Computed properties of CdSnHg2Te4 (Pmmm)

This crystal was derived from CdSnHg2S4 (Pmmm; itself made from CdS by substitution) by replacing S by Te.

Structure relaxed by r2SCAN in the program VASP. Also run on that structure: WC (GPAW). Relaxed separately: PBEsol (VASP) and the machine-learned potential PET-MAD-S 1.6.

Computing times, on virtual CPUs of a shared server
Method | k-points | One run
r2SCAN (VASP) | 9×7×5 | not given
r2SCAN (GPAW) | 9×7×5 | 5.6 min on 8 CPUs
PBEsol (VASP) | 9×7×5 | not given
WC (GPAW) | 9×7×5 | 3.1 min on 4 CPUs
r2SCAN+rVV10 (VASP) | 9×7×5 | not given
PET-MAD-S 1.6 | n/a | under 1 s on 1 CPU
One run is the wall time to compute the 8-atom cell from scratch, at fixed geometry with those k-points, plus any analysis of its bands, orbitals and charges, which differs between methods.

A machine-learned potential finds that this structure, once disturbed, distorts and gains at least 36 meV per atom. The density of states is a broadened average over interpolated bands, and can be 20% or more from the value at the Fermi level itself.

Orthorhombic, Pmmm (No. 47), with a = 4.364 Å, b = 6.146 Å, c = 8.677 Å
Te 1e (0, 1/2, 0), 2s (1/2, 0, 0.245), 1g (0, 1/2, 1/2)
Cd 1a (0, 0, 0)
Sn 1c (0, 0, 1/2)
Hg 2t (1/2, 1/2, 0.248)

At 0 K, PET-MAD-S 1.6 finds a vibration that is very soft or unstable.

Property | r2SCAN | PBEsol | PET-MAD-S 1.6 | WC
Formation energy (eV/atom) | −0.197 | −0.173 | −0.210 | n/a
Volume per atom (Å³) | 29.09 | 27.94 | 29.25 | n/a
Bulk modulus (GPa) | n/a | n/a | 48 | n/a
Density of states at E_F (states/eV per atom) | 0.31 | 0.37 | n/a | 0.38

It has no band gap in r2SCAN.